Computed properties of GaAl4PN4 (P1)

This crystal was derived from GaAl4P5 (I-4; itself made from AlP by substitution) by replacing 80% of the P by N in an ordered pattern.

Method
r2SCAN: meta-GGA DFT (our DFT code), gave the structure
HSE06: hybrid DFT (our DFT code), at the r2SCAN geometry
PBEsol: plane-wave DFT (our DFT code), relaxed for itself

Computing times, on virtual CPUs of a shared Intel Xeon server
Method | k-points | One run
r2SCAN (our DFT code) | 5×5×5 | 1.8 min on 1 CPU
PBEsol (our DFT code) | 5×5×5 | 70 s on 1 CPU
r2SCAN+D3(BJ) (our DFT code) | 5×5×5 | 59 s on 1 CPU
LMBJ (VASP) | 5×5×5 | not given
TPSSh (VASP) | 3×3×3 | not given
HSE06 (our DFT code) | 3×3×3 | 49 s on 1 CPU
HSE06+BSE (VASP) | 8×8×8 | not given
One run is the wall time to compute the 10-atom cell from scratch, at fixed geometry with those k-points, plus any analysis of its bands, orbitals and charges, which differs between methods. The time of a method with +BSE in its name includes its semilocal bands and screening, but not the run whose gap it borrows.

The formation energy's elemental references include orthorhombic P.

Properties
Property | Method and value
Band gap (eV) | r2SCAN gives 2.65, HSE06 gives 3.15, PBEsol gives 2.07
Formation energy (eV/atom) | r2SCAN gives −1.123, PBEsol gives −1.000
Volume per atom (Å³) | r2SCAN gives 12.15, PBEsol gives 12.16
Mean static permittivity | r2SCAN gives 9.7, PBEsol gives 10.6

In r2SCAN the gap is indirect; the valence edge is mainly N p and P p. Excitons were added by the Bethe-Salpeter equation (HSE06+BSE, in VASP), on r2SCAN bands moved rigidly to the gap of HSE06. The equation's k-mesh and limited bands can put its refractive index 5% off, or 10% near the absorption edge. HSE06's gap is often 1 to 3 eV too narrow in a wide-gap crystal, and about 1 eV in a thin film, which puts the excitons too low by as much, and an index up to 15% too high. In HSE06+BSE, the mean refractive index at 589 nm is 2.50.

Stability
At 0 K, r2SCAN finds no imaginary vibration at the zone centre. Its r2SCAN energy of mixing from GaAl4P5 and GaAl4N5 in the I-4 structure is +152 meV/atom.

Structure
The crystal is triclinic (P1). Its primitive cell in JSON:
{"lattice_angstrom": [[-0.9577, 2.1227, -5.118], [-0.9266, 2.1092, 5.1068], [5.6208, -0.0144, 0.017]], "species": ["Al", "Al", "Al", "Al", "N", "N", "N", "N", "P", "Ga"], "fractional": [[0.0443, 0.6348, 0.7569], [0.6986, 0.9002, 0.6008], [0.2771, 0.0855, 0.4406], [0.964, 0.3256, 0.2086], [0.0373, 0.3386, 0.8867], [0.6415, 0.5512, 0.686], [0.2566, 0.7443, 0.5042], [0.865, 0.9734, 0.3218], [0.447, 0.1441, 0.0995], [0.5184, 0.5524, 0.9947]]}